Crystal record: Al2B3P4N (R3m)

This crystal was modelled from Al2B3P4As (R3m; itself made from BP by substitution) by replacing As by N.

We optimised the atoms and lattice with plane-wave r2SCAN, keeping the symmetry. For comparison we relaxed it with PBEsol and the machine-learned potential PET-OMAD-S.

Computing times, on virtual CPUs of a shared AMD EPYC server
Method | k-points | One run
r2SCAN | 10×10×10 | 85 s on 1 CPU
PBEsol | 10×10×10 | 58 s on 1 CPU
r2SCAN+SOC | 10×10×10 | 2.4 min on 1 CPU
HSE06 | 10×10×10 | 51 s on 12 CPUs
PET-OMAD-S | n/a | under 1 s on 1 CPU
One run is the wall time to compute the 10-atom cell from scratch, at fixed geometry with those k-points, plus any analysis of its bands, orbitals and charges, which differs between methods.

A machine-learned potential finds that this structure, once disturbed, distorts and gains at least 174 meV per atom. The formation energy's elemental references include orthorhombic P. The density of states is a broadened average over interpolated bands, and can be 20% or more from the value at the Fermi level itself.

Method | Formation energy (eV/atom) | Volume per atom (Å³) | Density of states at E_F (states/eV per atom) | Highest phonon at Γ (cm⁻¹)
r2SCAN | −0.065 | 13.87 | 0.05 | 967
PBEsol | −0.021 | 13.47 | 0.15 | 954
PET-OMAD-S | −0.051 | 13.39 | n/a | 958

It has no band gap in r2SCAN. It has none in HSE06 either.

At 0 K, r2SCAN finds it unstable, with imaginary vibration at the zone centre (down to 180i cm⁻¹).

data_Al2B3P4N
_symmetry_space_group_name_H-M 'R3m'
_symmetry_Int_Tables_number 160
_cell_length_a 3.37
_cell_length_b 3.37
_cell_length_c 42.29
_cell_angle_alpha 90
_cell_angle_beta 90
_cell_angle_gamma 120
loop_
_atom_site_label
_atom_site_fract_x
_atom_site_fract_y
_atom_site_fract_z
B1 0 0 0.9966
B2 0 0 0.3898
B3 0 0 0.6145
Al1 0 0 0.7954
Al2 0 0 0.2092
P1 0 0 0.0421
P2 0 0 0.4364
P3 0 0 0.85
P4 0 0 0.2649
N1 0 0 0.6511